Relaxed structures from a DFT study of Sc on Si's site in Si2ON2 (Cmc21)

They can include metastable forms and reference structures, such as a clean host or a free molecule. Learned potentials proposed many of the starting structures, and made any amorphous part.

A periodic cell (N32O16ScSi31, charge +1, net moment 2 μB), relaxed in DD-RSH-CAM:
80
Lattice="8.8846 -5.5009 0 -8.8846 -5.5009 0 0 -5.5009 -9.712" pbc="T T T"
Si -2.969 -12.888 -9.699
Si 2.976 -12.922 -9.707
O 4.521 -12.532 -9.687
Si -1.57 -10.199 -9.684
O -4.545 -12.492 -9.565
Si 7.046 -10.111 -9.649
O 0.013 -9.959 -9.473
O -0.398 -15.079 -9.294
N 2.004 -11.722 -8.956
N 2.492 -8.987 -8.96
N -2.019 -11.684 -8.925
N 6.875 -11.658 -8.923
N -6.132 -8.867 -8.884
N -2.454 -8.922 -8.928
N 6.057 -8.913 -8.932
N 1.92 -6.282 -8.938
Si 1.577 -11.88 -7.298
Si -1.564 -11.838 -7.274
Si -5.893 -9.069 -7.25
Si 2.836 -9.11 -7.271
Si -1.598 -6.285 -7.277
Si -2.801 -9.071 -7.246
Si 5.924 -9.048 -7.233
Si 1.567 -6.338 -7.218
O 0.005 -12.165 -7.115
O -0.007 -6.551 -7.107
O -4.35 -9.371 -6.923
O 4.378 -9.347 -6.913
N -2.483 -13.062 -6.5
N 2.498 -13.1 -6.519
N 1.926 -10.36 -6.549
N -6.841 -10.349 -6.54
N -1.89 -10.324 -6.506
N 6.868 -10.304 -6.516
N -2.428 -7.567 -6.497
N 2.448 -7.603 -6.519
Si 1.578 -10.219 -4.885
Si -5.996 -7.48 -4.881
Si 2.902 -7.447 -4.877
Si -1.567 -4.682 -4.865
Si 1.594 -4.719 -4.876
Si -1.541 -10.168 -4.835
Si -2.856 -7.425 -4.844
Si 6.052 -7.415 -4.831
O 0.021 -4.468 -4.703
O 0.033 -9.895 -4.587
O -4.438 -7.187 -4.625
O 4.466 -7.173 -4.623
N 1.927 -11.76 -4.179
N -1.948 -11.658 -4.063
N -6.422 -8.966 -4.105
N 2.529 -8.967 -4.149
N -2.442 -8.914 -4.074
N 6.497 -8.902 -4.08
N -1.991 -6.158 -4.074
N 1.989 -6.219 -4.096
Si 3.025 -9.041 -2.534
Si -7.299 -6.423 -2.538
Si 2.841 -3.645 -2.455
Si -2.901 -9.05 -2.428
Si 1.555 -6.389 -2.439
Si -1.585 -6.339 -2.416
Si 7.311 -6.258 -2.394
Si -2.739 -3.557 -2.421
O 0.038 -11.846 -2.151
O -4.475 -9.322 -2.234
O 4.555 -9.286 -2.223
O -0.013 -6.665 -2.234
N 2.212 -10.435 -1.89
N -6.498 -7.653 -1.682
N 1.971 -4.899 -1.669
N -2.084 -10.317 -1.624
N 2.414 -7.69 -1.645
N -2.516 -7.562 -1.641
N 6.569 -7.595 -1.64
N -1.928 -4.839 -1.642
Sc 1.342 -9.879 -0.072
Si 1.577 -4.748 -0.001
Si 2.853 -2.026 -0.04
Si -2.812 -1.929 -0.005
